Crystal record: GeCAs2O (Cc)

This crystal was modelled from GeSiAs2O (Cc; itself made from Si2N2O by substitution) by replacing Si by C.

How was it computed?
Structure relaxed by PBEsol in the program VASP. Also run on that structure: the hybrid HSE06@PBE (GPAW) and TASK (GPAW). Relaxed separately: the machine-learned potential MACE-MPA-0.

Computing times, on virtual CPUs of a shared server
Method | k-points | One run
PBEsol (VASP) | 5×5×4 | not given
TASK (GPAW) | 5×5×4 | 5.8 min on 2 CPUs
HSE06@PBE (GPAW) | 3×3×2 | 97 s on 2 CPUs
MACE-MPA-0 | n/a | under 1 s on 1 CPU
One run is the wall time to compute the 10-atom cell from scratch, at fixed geometry with those k-points, plus any analysis of its bands, orbitals and charges, which differs between methods.

The HSE06@PBE k-mesh misses a band edge, which was reached by a step of 0.14 eV along the PBEsol bands. The formation energy's elemental references include diamond-cubic C. In PBEsol, the valence edge lies off the points of symmetry and was only roughly located, which at times puts the hole mass 10% or more off.

Where are the atoms?
data_GeCAs2O
_symmetry_space_group_name_H-M 'Cc'
_symmetry_Int_Tables_number 9
_cell_length_a 9.76
_cell_length_b 5.9
_cell_length_c 5.677
_cell_angle_alpha 90
_cell_angle_beta 90.6
_cell_angle_gamma 90
loop_
_atom_site_label
_atom_site_fract_x
_atom_site_fract_y
_atom_site_fract_z
O1 0.0309 0.271 0.3323
C1 0.1397 0.1513 0.2495
Ge1 0.3521 0.6677 0.2358
As1 0.1351 0.1681 0.8821
As2 0.3423 0.2443 0.3075

What does the calculation predict?
Property | Method and value
Band gap (eV) | PBEsol gives 0.66, HSE06@PBE gives 1.19, TASK gives 1.06
Formation energy (eV/atom) | PBEsol gives 0.034, MACE-MPA-0 gives −0.033
Volume per atom (Å³) | PBEsol gives 16.34, MACE-MPA-0 gives 17.88
Bulk modulus (GPa) | MACE-MPA-0 gives 35
Harmonic-mean hole mass (m_e) | PBEsol gives 0.45

In PBEsol the gap is indirect.

What is known of its stability?
At 0 K, MACE-MPA-0 finds no imaginary vibration in a supercell of 80 atoms. In PBEsol it is unstable against its elements.